Relaxed structures: CsNbN2

In CsNbN2, every Nb atom was replaced by Sb or Ta. Each began in the structure of CsNbN2, and the atoms and the lattice relaxed within its symmetry.

CsNbN2 (Fd-3m), unstable to distortion according to a learned potential, relaxed in HSE06 (VASP):
{"group": "Fd-3m", "origin": 2, "cell": {"a": 8.858}, "sites": [["Cs", "8a", 0.125, 0.125, 0.125], ["N", "16d", 0, 0, 0.5], ["Nb", "8b", 0.125, 0.125, 0.625]]}

CsNbN2 (Fd-3m), unstable to distortion according to a learned potential, relaxed in PBEsol (GPAW):
{"group": "Fd-3m", "origin": 2, "cell": {"a": 8.831}, "sites": [["Cs", "8a", 0.125, 0.125, 0.125], ["N", "16d", 0, 0, 0.5], ["Nb", "8b", 0.125, 0.125, 0.625]]}

CsNbN2 (Fd-3m), unstable to distortion according to a learned potential, relaxed in r2SCAN (VASP):
{"group": "Fd-3m", "origin": 2, "cell": {"a": 8.894}, "sites": [["Cs", "8a", 0.125, 0.125, 0.125], ["N", "16d", 0, 0, 0.5], ["Nb", "8b", 0.125, 0.125, 0.625]]}

CsNbN2 (Fd-3m), unstable to distortion according to a learned potential, relaxed in LDA (VASP):
{"group": "Fd-3m", "origin": 2, "cell": {"a": 8.865}, "sites": [["Cs", "8a", 0.125, 0.125, 0.125], ["N", "16d", 0, 0, 0.5], ["Nb", "8b", 0.125, 0.125, 0.625]]}

CsNbN2 (Fd-3m), unstable to distortion according to a learned potential, relaxed in optB88-vdW (SIESTA):
{"group": "Fd-3m", "origin": 2, "cell": {"a": 8.939}, "sites": [["Cs", "8a", 0.125, 0.125, 0.125], ["N", "16d", 0, 0, 0.5], ["Nb", "8b", 0.125, 0.125, 0.625]]}

CsSbN2 (Fd-3m), unstable to distortion according to a learned potential, relaxed in PBEsol (GPAW) (doubtful: two programs disagree under PBEsol):
{"group": "Fd-3m", "origin": 2, "cell": {"a": 8.851}, "sites": [["Cs", "8a", 0.125, 0.125, 0.125], ["N", "16d", 0, 0, 0.5], ["Sb", "8b", 0.125, 0.125, 0.625]]}

CsTaN2 (Fd-3m), unstable to distortion according to a learned potential, relaxed in r2SCAN (VASP) (doubtful: two programs disagree under PBEsol):
{"group": "Fd-3m", "origin": 2, "cell": {"a": 8.902}, "sites": [["Cs", "8a", 0.125, 0.125, 0.125], ["N", "16d", 0, 0, 0.5], ["Ta", "8b", 0.125, 0.125, 0.625]]}

CsTaN2 (Fd-3m), unstable to distortion according to a learned potential, relaxed in LDA (VASP):
{"group": "Fd-3m", "origin": 2, "cell": {"a": 8.82}, "sites": [["Cs", "8a", 0.125, 0.125, 0.125], ["N", "16d", 0, 0, 0.5], ["Ta", "8b", 0.125, 0.125, 0.625]]}

CsTaN2 (Fd-3m), unstable to distortion according to a learned potential, relaxed in optB88-vdW (SIESTA):
{"group": "Fd-3m", "origin": 2, "cell": {"a": 8.916}, "sites": [["Cs", "8a", 0.125, 0.125, 0.125], ["N", "16d", 0, 0, 0.5], ["Ta", "8b", 0.125, 0.125, 0.625]]}
